Relaxed structures: Mn2TiSnO6

In Mn2TiSnO6, one Ti atom in 4 was replaced by Sc, In or Bi. All runs used one cell of 40 atoms, in which the atoms and the lattice relaxed.

Mn2TiSnO6 (R3), spin-polarized, relaxed in PBE:
{"group": "R3", "cell": {"a": 5.285, "c": 14.468}, "sites": [["Mn", "3a", 0, 0, 0.1378], ["Mn", "3a", 0, 0, 0.8568], ["O", "9b", 0.0074, 0.371, 0.922], ["O", "9b", 0.0409, 0.6725, 0.4135], ["Sn", "3a", 0, 0, 0.352], ["Ti", "3a", 0, 0, 0.647]]}

Sc substituting for Ti in Mn2TiSnO6 (R3), 1 in 4, spin-polarized, relaxed in PBE:
{"group": "R3", "cell": {"a": 10.586, "c": 14.42}, "sites": [["Mn", "3a", 0, 0, 0.1439], ["Mn", "3a", 0, 0, 0.8611], ["Mn", "9b", 0.1666, 0.8317, 0.4752], ["Mn", "9b", 0.1678, 0.8315, 0.1918], ["O", "9b", 0.0008, 0.3167, 0.0779], ["O", "9b", 0.0021, 0.8215, 0.0777], ["O", "9b", 0.0061, 0.1574, 0.2531], ["O", "9b", 0.0153, 0.8527, 0.7441], ["O", "9b", 0.0177, 0.6809, 0.5867], ["O", "9b", 0.0208, 0.1847, 0.5852], ["O", "9b", 0.1653, 0.4799, 0.5857], ["O", "9b", 0.1752, 0.6966, 0.0863], ["Sc", "3a", 0, 0, 0.3564], ["Sn", "3a", 0, 0, 0.6468], ["Sn", "9b", 0.0004, 0.4979, 0.6475], ["Ti", "9b", 0.1656, 0.8311, 0.6861]]}

In substituting for Ti in Mn2TiSnO6 (R3), 1 in 4, spin-polarized, relaxed in PBE:
{"group": "R3", "cell": {"a": 10.622, "c": 14.444}, "sites": [["In", "3a", 0, 0, 0.3583], ["Mn", "3a", 0, 0, 0.1431], ["Mn", "3a", 0, 0, 0.8609], ["Mn", "9b", 0.1674, 0.8308, 0.1928], ["Mn", "9b", 0.1688, 0.3384, 0.4756], ["O", "9b", 0.0006, 0.3167, 0.0773], ["O", "9b", 0.0009, 0.8219, 0.0775], ["O", "9b", 0.0043, 0.1596, 0.252], ["O", "9b", 0.0163, 0.8539, 0.7435], ["O", "9b", 0.0188, 0.6814, 0.5868], ["O", "9b", 0.0205, 0.1843, 0.5846], ["O", "9b", 0.166, 0.4804, 0.5858], ["O", "9b", 0.1678, 0.696, 0.0873], ["Sn", "3a", 0, 0, 0.6462], ["Sn", "9b", 0.0024, 0.4994, 0.6478], ["Ti", "9b", 0.1656, 0.8313, 0.686]]}

Bi substituting for Ti in Mn2TiSnO6 (R3), 1 in 4, spin-polarized, relaxed in PBE:
{"group": "R3", "cell": {"a": 10.701, "c": 14.52}, "sites": [["Bi", "3a", 0, 0, 0.3658], ["Mn", "3a", 0, 0, 0.1426], ["Mn", "3a", 0, 0, 0.8608], ["Mn", "9b", 0.0002, 0.5016, 0.8617], ["Mn", "9b", 0.1712, 0.8283, 0.4762], ["O", "9b", 0.001, 0.3177, 0.0752], ["O", "9b", 0.0181, 0.8555, 0.7428], ["O", "9b", 0.0183, 0.6807, 0.5882], ["O", "9b", 0.021, 0.1836, 0.5836], ["O", "9b", 0.1542, 0.6987, 0.0918], ["O", "9b", 0.1618, 0.0023, 0.2503], ["O", "9b", 0.1619, 0.6709, 0.741], ["O", "9b", 0.1666, 0.4798, 0.5839], ["Sn", "3a", 0, 0, 0.6458], ["Sn", "9b", 0.0088, 0.5031, 0.6484], ["Ti", "9b", 0.0004, 0.5009, 0.3518]]}
